Relaxed structures: LaHfNbN3

One point defect at a time was put into LaHfNbN3: Nb vacancy; Hf-on-Nb antisite; La vacancy. The perfect cell has 24 atoms. Its lattice was held, and the atoms relaxed.

LaHfNbN3 (P21/m), relaxed in PBEsol:
{"group": "P2_1/m", "cell": {"a": 5.709, "b": 3.288, "c": 8.503, "beta": 103.13}, "sites": [["Hf", "2e", 0.2672, 0.75, 0.5477], ["La", "2e", 0.1436, 0.25, 0.1917], ["N", "2e", 0.0666, 0.25, 0.6508], ["N", "2e", 0.2631, 0.75, 0.9848], ["N", "2e", 0.4667, 0.75, 0.3511], ["Nb", "2e", 0.3794, 0.25, 0.8633]]}

A neutral Nb vacancy in LaHfNbN3 (P21/m), 24-atom cell, relaxed in r2SCAN:
23
Lattice="0 6.6256 0 5.7538 -3.3128 -0.0063 -3.7875 0 -8.3448" pbc="T T T"
N 0.422 2.485 -8.278
N 0.48 -0.828 -8.157
Nb -0.469 0.745 -7.227
Nb -0.469 4.224 -7.227
La 2.434 2.485 -6.791
La 2.458 -0.828 -6.677
N 0.874 0.863 -5.453
N 0.874 4.106 -5.453
N -1.815 0.821 -5.379
N -1.815 4.148 -5.379
Hf -0.515 -0.828 -4.611
Hf -0.465 2.485 -4.611
Hf 2.409 0.759 -3.75
Hf 2.409 4.211 -3.75
N 1.017 -0.828 -3.112
N 3.808 -0.828 -3.046
N 1.083 2.485 -2.881
N 3.729 2.485 -2.894
La -0.46 0.831 -1.589
La -0.46 4.138 -1.589
Nb 2.413 2.485 -1.09
N 1.601 0.988 -0.063
N 1.601 3.981 -0.063

A neutral Nb vacancy in LaHfNbN3 (P21/m), 24-atom cell, relaxed in PBEsol:
23
Lattice="0 6.5762 0 5.7093 -3.2881 0.0037 -3.7725 0 -8.2828" pbc="T T T"
N 0.385 2.466 -8.192
N 0.439 -0.822 -8.077
Nb -0.482 0.757 -7.168
Nb -0.482 4.175 -7.168
La 2.4 2.466 -6.729
La 2.416 -0.822 -6.62
N -1.804 0.812 -5.366
N 0.86 0.851 -5.42
N -1.804 4.121 -5.366
N 0.86 4.082 -5.42
Hf -0.517 -0.822 -4.555
Hf -0.452 2.466 -4.559
Hf 2.392 0.75 -3.718
Hf 2.392 4.182 -3.718
N 1.005 -0.822 -3.055
N 3.78 -0.822 -2.991
N 1.066 2.466 -2.857
N 3.708 2.466 -2.857
La -0.454 0.823 -1.579
La -0.454 4.109 -1.579
Nb 2.383 2.466 -1.103
N 1.586 0.971 -0.061
N 1.586 3.961 -0.061

A neutral Hf-on-Nb antisite in LaHfNbN3 (P21/m), 24-atom cell, relaxed in r2SCAN:
24
Lattice="0 6.6256 0 5.7538 -3.3128 -0.0063 -3.7875 0 -8.3448" pbc="T T T"
N 0.37 -0.828 -8.215
N 0.476 2.485 -8.241
Nb -0.483 0.896 -7.184
Nb -0.483 4.073 -7.184
La 2.411 -0.828 -6.751
La 2.423 2.485 -6.737
N -1.79 0.826 -5.397
N 0.906 0.817 -5.421
N -1.79 4.143 -5.397
N 0.906 4.152 -5.421
Hf -0.466 -0.828 -4.587
Hf -0.456 2.485 -4.583
Hf 2.432 0.841 -3.785
Hf 2.432 4.129 -3.785
N 3.762 -0.828 -2.98
N 3.763 2.485 -2.956
N 1.054 -0.828 -2.928
N 1.073 2.485 -2.944
La -0.467 0.841 -1.598
La -0.467 4.128 -1.598
Hf 2.417 -0.828 -1.178
Nb 2.47 2.485 -1.117
N 1.55 0.802 -0.112
N 1.55 4.167 -0.112

A neutral Hf-on-Nb antisite in LaHfNbN3 (P21/m), 24-atom cell, relaxed in PBEsol:
24
Lattice="0 6.5762 0 5.7093 -3.2881 0.0037 -3.7725 0 -8.2828" pbc="T T T"
N 0.438 2.466 -8.168
N 0.362 -0.822 -8.139
Nb -0.486 0.87 -7.119
Nb -0.486 4.062 -7.119
La 2.383 -0.822 -6.693
La 2.389 2.466 -6.685
N -1.786 0.823 -5.374
N 0.887 0.814 -5.389
N -1.786 4.109 -5.374
N 0.887 4.118 -5.389
Hf -0.471 -0.822 -4.536
Hf -0.458 2.466 -4.529
Hf 2.403 0.829 -3.768
Hf 2.403 4.103 -3.768
N 1.04 -0.822 -2.9
N 3.733 -0.822 -2.932
N 1.063 2.466 -2.897
N 3.726 2.466 -2.903
La -0.46 0.833 -1.582
La -0.46 4.099 -1.582
Hf 2.4 -0.822 -1.165
Nb 2.44 2.466 -1.121
N 1.541 0.814 -0.11
N 1.541 4.118 -0.11

A neutral La vacancy in LaHfNbN3 (P21/m), 24-atom cell, relaxed in r2SCAN:
23
Lattice="0 6.6256 0 5.7538 -3.3128 -0.0063 -3.7875 0 -8.3448" pbc="T T T"
N 0.308 -0.828 -8.2
N 0.376 2.485 -8.166
Nb -0.496 0.784 -7.144
Nb -0.496 4.185 -7.144
La 2.41 2.485 -6.736
N -1.772 0.782 -5.396
N 0.866 0.885 -5.385
N 0.866 4.084 -5.385
N -1.772 4.188 -5.396
Hf -0.412 -0.828 -4.589
Hf -0.495 2.485 -4.563
Hf 2.434 0.841 -3.862
Hf 2.434 4.128 -3.862
N 3.748 -0.828 -2.98
N 1.075 -0.828 -2.925
N 1.065 2.485 -2.917
N 3.757 2.485 -2.923
La -0.453 0.836 -1.567
La -0.453 4.133 -1.567
Nb 2.443 -0.828 -1.215
Nb 2.452 2.485 -1.106
N 1.647 0.785 -0.217
N 1.647 4.184 -0.217

A neutral La vacancy in LaHfNbN3 (P21/m), 24-atom cell, relaxed in PBEsol:
23
Lattice="0 6.5762 0 5.7093 -3.2881 0.0037 -3.7725 0 -8.2828" pbc="T T T"
N 0.3 -0.822 -8.106
N 0.359 2.466 -8.1
Nb -0.504 0.793 -7.091
Nb -0.504 4.139 -7.091
La 2.377 2.466 -6.68
N -1.772 0.777 -5.376
N 0.85 0.871 -5.357
N 0.85 4.061 -5.357
N -1.772 4.155 -5.376
Hf -0.417 -0.822 -4.534
Hf -0.501 2.466 -4.517
Hf 2.401 0.835 -3.833
Hf 2.401 4.098 -3.833
N 1.06 -0.822 -2.893
N 3.716 -0.822 -2.928
N 1.053 2.466 -2.885
N 3.725 2.466 -2.876
La -0.442 0.83 -1.55
La -0.442 4.103 -1.55
Nb 2.431 -0.822 -1.199
Nb 2.43 2.466 -1.109
N 1.627 0.785 -0.207
N 1.627 4.147 -0.207
